CaCu4Pt (P-6m2)

CaCu4Pt was built from CaCu5 (P6/mmm) by replacing 20% of the Cu by Pt in an ordered pattern.

How was it computed?
We optimised the atoms and lattice with plane-wave r2SCAN in VASP, keeping the symmetry. For comparison we relaxed it with PBEsol (VASP) and the machine-learned potential PET-OMAD-S.

Computing times, on virtual CPUs of a shared server
Method | k-points | One run
r2SCAN (VASP) | 9×9×9 | not given
r2SCAN (GPAW) | 9×9×9 | 2.3 min on 6 CPUs
PBEsol (VASP) | 9×9×9 | not given
PET-OMAD-S | n/a | under 1 s on 1 CPU
One run is the wall time to compute the 6-atom cell from scratch, at fixed geometry with those k-points, plus any analysis of its bands, orbitals and charges, which differs between methods.

The density of states is a broadened average over interpolated bands, and can be 20% or more from the value at the Fermi level itself.

Where are the atoms?
{"space_group": "P-6m2 (No. 187)", "abc_angstrom": [5.075, 5.075, 4.148], "angles": [90, 90, 120], "sites": [["Ca", "1a", 0, 0, 0], ["Pt", "1c", 0.3333, 0.6667, 0], ["Cu", "1e", 0.6667, 0.3333, 0], ["Cu", "3k", 0.5038, 0.0076, 0.5]]}

What is known of its stability?
At 0 K, PET-OMAD-S finds no imaginary vibration in a supercell of 48 atoms. Its r2SCAN energy of mixing from CaCu5 and CaPt5 in the P6/mmm structure is −117 meV/atom.

What does the calculation predict?
Property | r2SCAN | PBEsol | PET-OMAD-S
Formation energy (eV/atom) | −0.324 | −0.283 | −0.287
Volume per atom (Å³) | 15.42 | 15.14 | 15.12
Bulk modulus (GPa) | n/a | n/a | 114
Density of states within 0.4 eV of E_F (states/eV per atom) | 0.29 | 0.31 | n/a

It has no band gap in r2SCAN.